Computed properties of Ge4TeS3 (R3m)

This crystal was built from GeTe (R3m) by replacing 75% of the Te by S in an ordered pattern.

PBE: plane-wave DFT (GPAW), gave the structure
HSE06: hybrid DFT (VASP), at the PBE geometry
MACE-MPA-0: machine-learned potential, relaxed for itself
PBEsol: plane-wave DFT (VASP), relaxed for itself

Computing times, on virtual CPUs of a shared server
Method | k-points | One run
PBE (GPAW) | 4×4×4 | 32 s on 2 CPUs
PBEsol (VASP) | 4×4×4 | not given
HSE06 (VASP) | 2×2×2 | not given
MACE-MPA-0 | n/a | 1.2 s on 1 CPU
One run is the wall time to compute the 8-atom cell from scratch, at fixed geometry with those k-points, plus any analysis of its bands, orbitals and charges, which differs between methods.

The cell's proportions changed by 38% as it relaxed. Spin-orbit coupling is left out of the properties listed below, though the crystal holds Te. The formation energy's elemental references include the S8 molecule.

Band gap (eV): PBE gives 0.95, HSE06 gives 1.40, PBEsol gives 0.82
Formation energy (eV/atom): PBE gives −0.173, MACE-MPA-0 gives −0.160, PBEsol gives −0.188
Volume per atom (Å³): PBE gives 24.35, MACE-MPA-0 gives 25.47, PBEsol gives 22.65
Bulk modulus (GPa): MACE-MPA-0 gives 16, PBEsol gives 35
Shear modulus (GPa): MACE-MPA-0 gives 8, PBEsol gives 21
Debye temperature from elasticity (K): MACE-MPA-0 gives 157, PBEsol gives 247

In PBE the gap is nearly direct in this ordered cell; the valence edge is mainly S p and Te p; the conduction edge is mainly Ge p.

The polar vibrations of monochalcogenides of Ge, Sn or Pb are sensitive to the pseudopotential, the basis and, with a narrow gap or none, the k-mesh. Under one functional, two programs can differ on them by tens of cm⁻¹, and even on whether the cell is stable, so a difference between methods needn't come from the functional. At 0 K, PBE finds a vibration that is very soft or unstable, though PBEsol finds no imaginary vibration at the zone centre.

The crystal is trigonal, R3m (No. 160, hexagonal axes), with a = 7.226 Å, c = 12.925 Å. Its sites are Ge 9b (0.3220, 0.1610, 0.1503), 3a (0, 0, 0.4928); S 9b (0.5010, 0.0019, 0.0561); Te 3a (0, 0, 0.9720).